Relaxed structures: GaTeSiAs

Sheets with different numbers of (0001) layers were taken from layered GaTeSiAs, stacked as in the bulk. Indices refer to the conventional cell of the ordered crystal (P3m1). Each sheet stands free in vacuum, and its atoms and in-plane lattice relaxed.

GaTeSiAs (P3m1), relaxed in HSE06+D3 (VASP):
{"group": "P3m1", "cell": {"a": 3.852, "c": 8.294}, "sites": [["As", "1b", "1/3", "2/3", 0.4033], ["Ga", "1a", 0, 0, 0.9932], ["Si", "1a", 0, 0, 0.2804], ["Te", "1c", "2/3", "1/3", 0.8311]]}

GaTeSiAs (P3m1), relaxed in rev-vdW-DF2 (Quantum ESPRESSO):
{"group": "P3m1", "cell": {"a": 3.901, "c": 8.015}, "sites": [["As", "1b", "1/3", "2/3", 0.4146], ["Ga", "1a", 0, 0, 0.9876], ["Si", "1a", 0, 0, 0.2861], ["Te", "1c", "2/3", "1/3", 0.8197]]}

A sheet of GaTeSiAs (P3m1), 1 layer, relaxed in HSE06+D3 (VASP):
4
Lattice="3.8476 0 0 -1.9238 3.3321 0 0 0 17.783" pbc="T T F"
Te 0 2.221 6.506
Ga 0 0 7.861
Si 0 0 10.245
As 1.924 1.111 11.267

A sheet of GaTeSiAs (P3m1), 1 layer, relaxed in rev-vdW-DF2 (Quantum ESPRESSO):
4
Lattice="3.8762 0 0 -1.9381 3.3569 0 0 0 17.783" pbc="T T F"
Te 0 2.238 6.494
Ga 0 0 7.854
Si 0 0 10.246
As 1.938 1.119 11.286

A sheet of GaTeSiAs (P3m1), 1 layer, relaxed in r2SCAN+D3(BJ) (VASP):
4
Lattice="3.8511 0 0 -1.9255 3.3351 0 0 0 17.783" pbc="T T F"
Te 0 2.223 6.514
Ga 0 0 7.866
Si 0 0 10.237
As 1.926 1.112 11.263

A sheet of GaTeSiAs (P3m1), 2 layers, relaxed in HSE06+D3 (VASP):
8
Lattice="3.8493 0 0 -1.9247 3.3336 0 0 0 25.7219" pbc="T T F"
Te 0 2.222 6.297
Ga 0 0 7.652
Si 0 0 10.035
As 1.925 1.111 11.055
Te 0 2.222 14.658
Ga 0 0 16.01
Si 0 0 18.393
As 1.925 1.111 19.415

A sheet of GaTeSiAs (P3m1), 2 layers, relaxed in rev-vdW-DF2 (Quantum ESPRESSO):
8
Lattice="3.8871 0 0 -1.9436 3.3664 0 0 0 25.7219" pbc="T T F"
Te 0 2.244 6.431
Ga 0 0 7.787
Si 0 0 10.179
As 1.944 1.122 11.215
Te 0 2.244 14.504
Ga 0 0 15.86
Si 0 0 18.251
As 1.944 1.122 19.288

A sheet of GaTeSiAs (P3m1), 2 layers, relaxed in r2SCAN+D3(BJ) (VASP):
8
Lattice="3.8549 0 0 -1.9275 3.3385 0 0 0 25.7219" pbc="T T F"
Te 0 2.226 6.411
Ga 0 0 7.76
Si 0 0 10.131
As 1.927 1.113 11.153
Te 0 2.226 14.563
Ga 0 0 15.911
Si 0 0 18.282
As 1.927 1.113 19.305

A sheet of GaTeSiAs (P3m1), 3 layers, relaxed in HSE06+D3 (VASP):
12
Lattice="3.8497 0 0 -1.9249 3.334 0 0 0 33.6609" pbc="T T F"
Te 0 2.223 6.089
Ga 0 0 7.443
Si 0 0 9.827
As 1.925 1.111 10.847
Te 0 2.223 14.454
Ga 0 0 15.805
Si 0 0 18.188
As 1.925 1.111 19.207
Te 0 2.223 22.801
Ga 0 0 24.153
Si 0 0 26.536
As 1.925 1.111 27.557

A sheet of GaTeSiAs (P3m1), 3 layers, relaxed in rev-vdW-DF2 (Quantum ESPRESSO):
12
Lattice="3.8922 0 0 -1.9461 3.3708 0 0 0 33.6609" pbc="T T F"
Te 0 2.247 6.389
Ga 0 0 7.742
Si 0 0 10.134
As 1.946 1.124 11.168
Te 0 2.247 14.441
Ga 0 0 15.793
Si 0 0 18.185
As 1.946 1.124 19.218
Te 0 2.247 22.49
Ga 0 0 23.843
Si 0 0 26.234
As 1.946 1.124 27.269

A sheet of GaTeSiAs (P3m1), 3 layers, relaxed in r2SCAN+D3(BJ) (VASP):
12
Lattice="3.8567 0 0 -1.9283 3.34 0 0 0 33.6609" pbc="T T F"
Te 0 2.227 6.333
Ga 0 0 7.681
Si 0 0 10.051
As 1.928 1.113 11.072
Te 0 2.227 14.459
Ga 0 0 15.806
Si 0 0 18.176
As 1.928 1.113 19.195
Te 0 2.227 22.582
Ga 0 0 23.93
Si 0 0 26.3
As 1.928 1.113 27.322

A sheet of GaTeSiAs (P3m1), 4 layers, relaxed in HSE06+D3 (VASP):
16
Lattice="3.851 0 0 -1.9255 3.3351 0 0 0 41.5998" pbc="T T F"
Te 0 2.223 5.943
Ga 0 0 7.296
Si 0 0 9.678
As 1.926 1.112 10.698
Te 0 2.223 14.268
Ga 0 0 15.619
Si 0 0 18
As 1.926 1.112 19.018
Te 0 2.223 22.569
Ga 0 0 23.919
Si 0 0 26.3
As 1.926 1.112 27.319
Te 0 2.223 30.897
Ga 0 0 32.248
Si 0 0 34.63
As 1.926 1.112 35.651

A sheet of GaTeSiAs (P3m1), 4 layers, relaxed in rev-vdW-DF2 (Quantum ESPRESSO):
16
Lattice="3.8942 0 0 -1.9471 3.3725 0 0 0 41.5998" pbc="T T F"
Te 0 2.248 6.355
Ga 0 0 7.707
Si 0 0 10.1
As 1.947 1.124 11.132
Te 0 2.248 14.396
Ga 0 0 15.747
Si 0 0 18.139
As 1.947 1.124 19.171
Te 0 2.248 22.421
Ga 0 0 23.771
Si 0 0 26.164
As 1.947 1.124 27.196
Te 0 2.248 30.47
Ga 0 0 31.822
Si 0 0 34.213
As 1.947 1.124 35.248

A sheet of GaTeSiAs (P3m1), 4 layers, relaxed in r2SCAN+D3(BJ) (VASP):
16
Lattice="3.8602 0 0 -1.9301 3.343 0 0 0 41.5998" pbc="T T F"
Te 0 2.229 6.308
Ga 0 0 7.654
Si 0 0 10.024
As 1.93 1.114 11.042
Te 0 2.229 14.399
Ga 0 0 15.74
Si 0 0 18.109
As 1.93 1.114 19.127
Te 0 2.229 22.467
Ga 0 0 23.809
Si 0 0 26.178
As 1.93 1.114 27.196
Te 0 2.229 30.551
Ga 0 0 31.895
Si 0 0 34.266
As 1.93 1.114 35.287
